Relaxed structures: RbLiCl2

In RbLiCl2, every Li atom was replaced by Cu or Ag. Each began in the structure of RbLiCl2, and the atoms and the lattice relaxed within its symmetry.

RbLiCl2 (P4/nmm), relaxed in LDA (GPAW):
{"group": "P4/nmm", "origin": 2, "cell": {"a": 4.617, "c": 8.847}, "sites": [["Cl", "2a", 0.25, 0.75, 0], ["Cl", "2c", 0.25, 0.25, 0.3426], ["Li", "2c", 0.25, 0.25, 0.0851], ["Rb", "2c", 0.25, 0.25, 0.6975]]}

RbCuCl2 (P4/nmm), unstable to distortion according to a learned potential, relaxed in PBEsol (our DFT code):
{"group": "P4/nmm", "origin": 2, "cell": {"a": 4.641, "c": 9.076}, "sites": [["Cl", "2a", 0.25, 0.75, 0], ["Cl", "2c", 0.25, 0.25, 0.3438], ["Cu", "2c", 0.25, 0.25, 0.0973], ["Rb", "2c", 0.25, 0.25, 0.7063]]}

RbCuCl2 (P4/nmm), unstable to distortion according to a learned potential, relaxed in r2SCAN (our DFT code):
{"group": "P4/nmm", "origin": 2, "cell": {"a": 4.715, "c": 9.144}, "sites": [["Cl", "2a", 0.25, 0.75, 0], ["Cl", "2c", 0.25, 0.25, 0.3439], ["Cu", "2c", 0.25, 0.25, 0.0963], ["Rb", "2c", 0.25, 0.25, 0.706]]}

RbAgCl2 (P4/nmm), unstable to distortion according to a learned potential, relaxed in PBEsol (our DFT code):
{"group": "P4/nmm", "origin": 2, "cell": {"a": 4.897, "c": 9.543}, "sites": [["Ag", "2c", 0.25, 0.25, 0.1059], ["Cl", "2a", 0.25, 0.75, 0], ["Cl", "2c", 0.25, 0.25, 0.3639], ["Rb", "2c", 0.25, 0.25, 0.7012]]}

RbAgCl2 (P4/nmm), unstable to distortion according to a learned potential, relaxed in r2SCAN (our DFT code):
{"group": "P4/nmm", "origin": 2, "cell": {"a": 4.983, "c": 9.626}, "sites": [["Ag", "2c", 0.25, 0.25, 0.1042], ["Cl", "2a", 0.25, 0.75, 0], ["Cl", "2c", 0.25, 0.25, 0.3644], ["Rb", "2c", 0.25, 0.25, 0.7014]]}

RbAgCl2 (P4/nmm), unstable to distortion according to a learned potential, relaxed in LDA (GPAW):
{"group": "P4/nmm", "origin": 2, "cell": {"a": 4.765, "c": 9.328}, "sites": [["Ag", "2c", 0.25, 0.25, 0.1121], ["Cl", "2a", 0.25, 0.75, 0], ["Cl", "2c", 0.25, 0.25, 0.3707], ["Rb", "2c", 0.25, 0.25, 0.7053]]}

RbAgCl2 (P4/nmm), unstable to distortion according to a learned potential, relaxed in MS-B86bl (VASP):
{"group": "P4/nmm", "origin": 2, "cell": {"a": 5.116, "c": 9.966}, "sites": [["Ag", "2c", 0.25, 0.25, 0.0999], ["Cl", "2a", 0.25, 0.75, 0], ["Cl", "2c", 0.25, 0.25, 0.3551], ["Rb", "2c", 0.25, 0.25, 0.6964]]}
